Relaxed structures: TiCoSb

In TiCoSb, every Sb atom was replaced by As or Bi. Each began in the structure of TiCoSb, and the atoms and the lattice relaxed within its symmetry.

TiCoSb (F-43m), relaxed in LDA (GPAW):
{"group": "F-43m", "cell": {"a": 5.76}, "sites": [["Co", "4c", 0.25, 0.25, 0.25], ["Sb", "4b", 0, 0, 0.5], ["Ti", "4a", 0, 0, 0]]}

TiCoBi (F-43m), relaxed in LDA (GPAW):
{"group": "F-43m", "cell": {"a": 5.887}, "sites": [["Bi", "4b", 0, 0, 0.5], ["Co", "4c", 0.25, 0.25, 0.25], ["Ti", "4a", 0, 0, 0]]}

TiCoAs (F-43m), held on the lattice of TiCoSb, spin-polarized, relaxed in PBEsol (VASP):
{"group": "F-43m", "cell": {"a": 5.817}, "sites": [["As", "4b", 0, 0, 0.5], ["Co", "4c", 0.25, 0.25, 0.25], ["Ti", "4a", 0, 0, 0]]}

TiCoAs (F-43m), held on the lattice of TiCoSb, spin-polarized, relaxed in LDA (GPAW):
{"group": "F-43m", "cell": {"a": 5.76}, "sites": [["As", "4b", 0, 0, 0.5], ["Co", "4c", 0.25, 0.25, 0.25], ["Ti", "4a", 0, 0, 0]]}

TiCoAs (F-43m), held on the lattice of TiCoSb, spin-polarized, relaxed in r2SCAN (GPAW):
{"group": "F-43m", "cell": {"a": 5.852}, "sites": [["As", "4b", 0, 0, 0.5], ["Co", "4c", 0.25, 0.25, 0.25], ["Ti", "4a", 0, 0, 0]]}
